Relaxed structures: ZrTiNbN3

One point defect at a time was put into ZrTiNbN3: Ti vacancy; Zr-on-Ti antisite; Zr vacancy. The perfect cell has 30 atoms. Its lattice was held, and the atoms relaxed.

A neutral Ti vacancy in ZrTiNbN3 (Imm2), 30-atom cell, relaxed in PBEsol (Quantum ESPRESSO):
29
Lattice="-4.6407 -2.1942 -4.6636 -4.6407 -2.1942 4.6636 -6.1876 4.3884 0" pbc="T T T"
N -6.269 -2.192 -3.076
Zr -9.285 0.02 -3.125
Zr -6.184 -0.02 -3.125
N -9.2 2.192 -3.076
Nb -4.641 -2.194 -1.563
Nb -7.793 -2.228 -1.5
N -10.834 -0.005 -1.473
N -7.735 0 -1.486
N -4.635 0.005 -1.473
Nb -7.676 2.228 -1.5
N -6.18 -2.231 -0.002
N -9.33 -2.1 -0.03
Ti -6.196 -0.071 -0.037
Ti -12.447 0.031 -0.037
Ti -3.022 -0.031 -0.037
Ti -9.273 0.071 -0.037
N -6.139 2.1 -0.03
N -9.289 2.231 -0.002
Zr -7.803 -2.225 1.497
N -10.831 0.002 1.482
N -7.735 0 1.5
N -4.638 -0.002 1.482
Zr -7.666 2.225 1.497
Zr -4.641 -2.194 1.651
N -6.249 -2.188 3.147
Nb -9.31 0.02 3.137
Nb -6.159 -0.02 3.137
N -9.22 2.188 3.147
N -7.735 0 4.633

A neutral Zr-on-Ti antisite in ZrTiNbN3 (Imm2), 30-atom cell, relaxed in PBEsol (Quantum ESPRESSO):
30
Lattice="-4.6407 -2.1942 -4.6636 -4.6407 -2.1942 4.6636 -6.1876 4.3884 0" pbc="T T T"
N -6.238 -2.195 -3.142
Zr -9.269 -0.016 -3.073
Zr -6.201 0.016 -3.073
N -9.231 2.195 -3.142
Nb -7.723 -2.181 -1.555
Nb -7.746 2.181 -1.555
Nb -4.641 -2.194 -1.52
N -10.82 0.007 -1.475
N -7.735 0 -1.456
N -4.649 -0.007 -1.475
N -6.196 -2.198 -0.006
N -9.297 -2.132 -0.011
Ti -12.338 -0.002 -0.045
Ti -9.287 -0.005 -0.034
Ti -6.182 0.005 -0.034
Ti -3.131 0.002 -0.045
N -6.172 2.132 -0.011
N -9.273 2.198 -0.006
N -10.823 0.004 1.483
N -7.735 0 1.465
N -4.646 -0.004 1.483
Zr -7.739 -2.177 1.576
Zr -4.641 -2.194 1.553
Zr -7.73 2.177 1.576
Nb -9.261 -0.015 3.113
Nb -6.208 0.015 3.113
N -6.232 -2.195 3.152
N -9.237 2.195 3.152
Zr -4.641 -2.194 4.657
N -7.735 0 4.662

A neutral Zr vacancy in ZrTiNbN3 (Imm2), 30-atom cell, relaxed in PBEsol (Quantum ESPRESSO):
29
Lattice="-4.6407 -2.1942 -4.6636 -4.6407 -2.1942 4.6636 -6.1876 4.3884 0" pbc="T T T"
N -6.184 -2.218 -3.153
N -9.285 2.218 -3.153
Zr -9.28 0.049 -3.097
Zr -6.189 -0.049 -3.097
Nb -7.851 -2.245 -1.597
Nb -7.618 2.245 -1.597
N -10.844 -0.017 -1.487
N -7.735 0 -1.468
N -4.625 0.017 -1.487
Nb -4.641 -2.194 -1.429
N -6.209 -2.197 -0.069
N -9.26 2.197 -0.069
N -9.269 -2.206 0.016
Ti -6.151 -0.068 -0.006
Ti -9.318 0.068 -0.006
N -6.2 2.206 0.016
Ti -3.218 -0.077 0.059
Ti -12.251 0.077 0.059
N -10.783 0.036 1.483
N -7.735 0 1.526
N -4.686 -0.036 1.483
Zr -7.646 -2.193 1.554
Zr -7.823 2.193 1.554
Nb -6.092 -0.058 3.094
Nb -9.377 0.058 3.094
N -6.214 -2.194 3.211
N -9.255 2.194 3.211
Ti -4.641 -2.194 4.508
N -7.735 0 4.602
